Relaxed structures: Ga2InAl2N5

In Ga2InAl2N5, a fraction x of the In atoms was replaced by Y. Every composition used one cell of 20 atoms with 2 of these sites, and the atoms and the lattice relaxed.

Ga2InAl2N5 (Cm), relaxed in PBEsol:
{"group": "Cm", "cell": {"a": 5.187, "b": 2.995, "c": 12.445, "beta": 97.98}, "sites": [["Al", "2a", 0.0959, 0.5, 0.7877], ["Al", "2a", 0.1998, 0, 0.5995], ["Ga", "2a", 0.3023, 0.5, 0.4069], ["Ga", "2a", 0.4031, 0, 0.2093], ["In", "2a", 0.4987, 0.5, 0.9961], ["N", "2a", 0.0025, 0.5, 0.5073], ["N", "2a", 0.1028, 0, 0.3085], ["N", "2a", 0.2045, 0.5, 0.1137], ["N", "2a", 0.2925, 0, 0.8774], ["N", "2a", 0.3979, 0.5, 0.6935]]}

Ga2YAl2N5 (Cm), relaxed in PBEsol:
{"group": "Cm", "cell": {"a": 5.276, "b": 3.047, "c": 12.473, "beta": 98.1}, "sites": [["Al", "2a", 0.0953, 0.5, 0.7857], ["Al", "2a", 0.1994, 0, 0.5981], ["Ga", "2a", 0.3023, 0.5, 0.4068], ["Ga", "2a", 0.4034, 0, 0.2101], ["N", "2a", 0.0025, 0.5, 0.5075], ["N", "2a", 0.1028, 0, 0.3098], ["N", "2a", 0.2054, 0.5, 0.1164], ["N", "2a", 0.2923, 0, 0.8765], ["N", "2a", 0.3976, 0.5, 0.6926], ["Y", "2a", 0.499, 0.5, 0.9966]]}
